Relaxed structures: Nb3IrPt2

Films of Nb3IrPt2 with (101) faces were cut to different thicknesses. Each has the bulk's composition, and bare surfaces. Indices refer to the conventional cell of the ordered crystal (P4/mmm). On the tetragonal axes of the simpler crystal in which Ir and Pt aren't told apart, (101) is of the type {301}. The in-plane lattice was held at the bulk's, and all atoms relaxed.

The (101) surface of Nb3IrPt2 (P4/mmm), 5.5 Å film, relaxed in r2SCAN:
12
Lattice="12.428 0 0 0 2.8209 0 0 0 17.5829" pbc="T T F"
Pt 1.872 1.41 6.53
Nb 7.76 0 6.613
Ir 5.679 1.41 7.462
Nb 12.334 0 7.691
Pt 9.886 1.41 7.654
Nb 3.388 0 8.339
Nb 7.123 0 9.244
Nb 10.605 0 9.892
Pt 0.626 1.41 9.929
Ir 4.833 1.41 10.121
Nb 2.752 0 10.97
Pt 8.639 1.41 11.053

The (101) surface of Nb3IrPt2 (P4/mmm), 5.5 Å film, relaxed in PBEsol:
12
Lattice="12.3579 0 0 0 2.802 0 0 0 17.5829" pbc="T T F"
Pt 1.845 1.401 6.549
Nb 7.697 0 6.591
Ir 5.64 1.401 7.475
Nb 12.227 0 7.683
Pt 9.783 1.401 7.686
Nb 3.347 0 8.343
Nb 7.105 0 9.24
Nb 10.583 0 9.9
Pt 0.669 1.401 9.896
Ir 4.812 1.401 10.108
Nb 2.755 0 10.992
Pt 8.607 1.401 11.034

The (101) surface of Nb3IrPt2 (P4/mmm), 8.2 Å film, relaxed in r2SCAN:
18
Lattice="12.428 0 0 0 2.8209 0 0 0 20.3119" pbc="T T F"
Nb 7.734 0 6.595
Pt 1.717 1.41 6.598
Nb 11.938 0 7.52
Ir 5.636 1.41 7.461
Pt 9.594 1.41 8.151
Nb 3.414 0 8.289
Nb 7.168 0 9.177
Pt 1.014 1.41 9.342
Nb 11.15 0 10.156
Ir 4.936 1.41 10.156
Pt 8.858 1.41 10.97
Nb 2.705 0 11.135
Nb 6.458 0 12.023
Pt 0.279 1.41 12.161
Nb 10.362 0 12.792
Ir 4.236 1.41 12.851
Nb 2.138 0 13.716
Pt 8.155 1.41 13.714

The (101) surface of Nb3IrPt2 (P4/mmm), 8.2 Å film, relaxed in PBEsol:
18
Lattice="12.3579 0 0 0 2.802 0 0 0 20.3119" pbc="T T F"
Nb 7.698 0 6.619
Pt 1.694 1.401 6.636
Nb 11.839 0 7.521
Ir 5.614 1.401 7.48
Pt 9.518 1.401 8.203
Nb 3.391 0 8.302
Nb 7.13 0 9.202
Pt 1.002 1.401 9.323
Nb 11.087 0 10.156
Ir 4.908 1.401 10.156
Pt 8.815 1.401 10.989
Nb 2.687 0 11.11
Nb 6.426 0 12.01
Pt 0.298 1.401 12.109
Nb 10.336 0 12.791
Ir 4.202 1.401 12.832
Nb 2.118 0 13.693
Pt 8.123 1.401 13.676

The (101) surface of Nb3IrPt2 (P4/mmm), 10.9 Å film, relaxed in r2SCAN:
24
Lattice="12.428 0 0 0 2.8209 0 0 0 23.0409" pbc="T T F"
Nb 7.772 0 6.591
Pt 1.697 1.41 6.574
Ir 5.683 1.41 7.437
Nb 11.939 0 7.497
Nb 3.454 0 8.149
Pt 9.607 1.41 8.161
Nb 7.216 0 9.183
Pt 1.053 1.41 9.314
Nb 11.134 0 10.143
Ir 4.855 1.41 10.106
Pt 8.857 1.41 11.052
Nb 2.759 0 11.169
Nb 6.475 0 11.872
Pt 0.377 1.41 11.989
Nb 10.528 0 12.897
Ir 4.378 1.41 12.935
Pt 8.18 1.41 13.727
Nb 2.017 0 13.858
Nb 5.779 0 14.891
Pt 12.055 1.41 14.88
Nb 9.723 0 15.544
Ir 3.55 1.41 15.603
Nb 1.462 0 16.45
Pt 7.536 1.41 16.467

The (101) surface of Nb3IrPt2 (P4/mmm), 10.9 Å film, relaxed in PBEsol:
24
Lattice="12.3579 0 0 0 2.802 0 0 0 23.0409" pbc="T T F"
Nb 7.729 0 6.622
Pt 1.68 1.401 6.62
Nb 11.85 0 7.508
Ir 5.65 1.401 7.469
Nb 3.425 0 8.187
Pt 9.536 1.401 8.205
Nb 7.171 0 9.216
Pt 1.033 1.401 9.315
Ir 4.841 1.401 10.124
Nb 11.069 0 10.153
Pt 8.808 1.401 11.064
Nb 2.733 0 11.154
Nb 6.449 0 11.887
Pt 0.373 1.401 11.977
Nb 10.47 0 12.888
Ir 4.34 1.401 12.917
Pt 8.148 1.401 13.726
Nb 2.01 0 13.825
Pt 12.003 1.401 14.835
Nb 5.756 0 14.854
Nb 9.69 0 15.532
Ir 3.531 1.401 15.572
Nb 1.453 0 16.419
Pt 7.501 1.401 16.421
